Crystal record: CoPt6Mn5 (Cmmm)

This crystal was built from CoPt6Ni5 (Cmmm) by replacing Ni by Mn.

PBEsol: plane-wave DFT (VASP), gave the structure
PET-OMat-S: machine-learned potential, relaxed for itself
r2SCAN: meta-GGA DFT (VASP), at the PBEsol geometry

Computing times, on virtual CPUs of a shared Intel Xeon server
Method | k-points | One run
PBEsol (VASP) | 9×9×5 | not given
r2SCAN (VASP) | 9×9×5 | not given
PET-OMat-S | n/a | under 1 s on 1 CPU
PBEsol+DMFT (w2dynamics) | 10×10×6 | 18 min on 16 CPUs
One run is the wall time to compute the 12-atom cell from scratch, at fixed geometry with those k-points, plus any analysis of its bands, orbitals and charges, which differs between methods. DMFT's k-points and times are for primitive cells, which can have fewer atoms, and one run covers its bands and all the iterations of its loop.

The formation energy's elemental references include antiferromagnetic fcc Mn. The density of states is a broadened average over interpolated bands, and can be 20% or more from the value at the Fermi level itself. The spins were started parallel, and another order may lie lower.

Orthorhombic, Cmmm (No. 65), with a = 3.930 Å, b = 11.771 Å, c = 7.237 Å
Co 2a (0, 0, 0)
Mn 2d (0, 0, 1/2), 4i (0, 0.3419, 0), 4j (0, 0.3318, 1/2)
Pt 4l (0, 1/2, 0.254), 8n (0, 0.1663, 0.246)

Property | PBEsol | PET-OMat-S | r2SCAN
Formation energy (eV/atom) | −0.220 | −0.328 | n/a
Spin moment per atom (μB) | 1.81 | n/a | 1.99
Volume per atom (Å³) | 13.95 | 14.62 | n/a
Bulk modulus (GPa) | n/a | 147 | n/a
Density of states within 0.4 eV of E_F (states/eV per atom) | 0.96 | n/a | 0.49

It has no band gap in PBEsol, and the states at the Fermi level are mainly Mn d and Pt d. Dynamical mean-field theory (PBEsol+DMFT in w2dynamics; U = 7.3 eV and J = 0.88 eV on Co d; U = 6 eV and J = 0.76 eV on Mn d) describes the paramagnet at 600 K. Such results depend on U and J. The paramagnet is a bad metal, in which d electrons of Mn scatter too strongly to form quasiparticles, so it has no mass enhancement. It has unscreened d moments of up to 3.8 μB.

At 0 K, PET-OMat-S finds no imaginary vibration in a supercell of 48 atoms.